Trigonal HfZr2MoC4 from first principles

The starting structure is that of Zr2NbMoC4 (R3m), with Nb replaced by Hf.

The geometry is from r2SCAN (our DFT code, 500 eV cutoff) under symmetry constraints. Values from PBEsol (our DFT code) and the machine-learned potential MACE-MPA-0 follow a separate relaxation.

Computing times, on virtual CPUs of a shared AMD EPYC server
Method | k-points | One run
r2SCAN (our DFT code) | 13×13×13 | 2.5 min on 1 CPU
r2SCAN (VASP) | 13×13×13 | not given
PBEsol (our DFT code) | 13×13×13 | 2 min on 1 CPU
r2SCAN+SOC (our DFT code) | 13×13×13 | 2.3 min on 4 CPUs
HSE06 (our DFT code) | 12×12×12 | 70 s on 16 CPUs
MACE-MPA-0 | n/a | under 1 s on 1 CPU
One run is the wall time to compute the 8-atom cell from scratch, at fixed geometry with those k-points, plus any analysis of its bands, orbitals and charges, which differs between methods.

The formation energy's elemental references include diamond-cubic C. The density of states is a broadened average over interpolated bands, and can be 20% or more from the value at the Fermi level itself.

Trigonal, R3m (No. 160, hexagonal axes), with a = 3.252 Å, c = 31.814 Å
C 3a (0, 0, 0.7489), 3a (0, 0, 0.5024), 3a (0, 0, 0.9955), 3a (0, 0, 0.2531)
Zr 3a (0, 0, 0.1254), 3a (0, 0, 0.3722)
Mo 3a (0, 0, 0.6247)
Hf 3a (0, 0, 0.8777)

Property | Method and value
Formation energy (eV/atom) | r2SCAN gives −0.812, PBEsol gives −0.720, MACE-MPA-0 gives −0.669
Volume per atom (Å³) | r2SCAN gives 12.14, PBEsol gives 11.86, MACE-MPA-0 gives 12.29
Bulk modulus (GPa) | PBEsol gives 269, MACE-MPA-0 gives 291
Density of states at E_F (states/eV per atom) | r2SCAN gives 0.22, PBEsol gives 0.25
Shear modulus (GPa) | PBEsol gives 188, MACE-MPA-0 gives 175
Debye temperature from elasticity (K) | PBEsol gives 666, MACE-MPA-0 gives 649

It has no band gap in r2SCAN, and the states at the Fermi level are mainly Mo d and C p. It has none in HSE06 either.

At 0 K, PBEsol finds no imaginary vibration at the zone centre, though MACE-MPA-0 finds it unstable, with imaginary vibration in a supercell of 32 atoms (down to 57i cm⁻¹).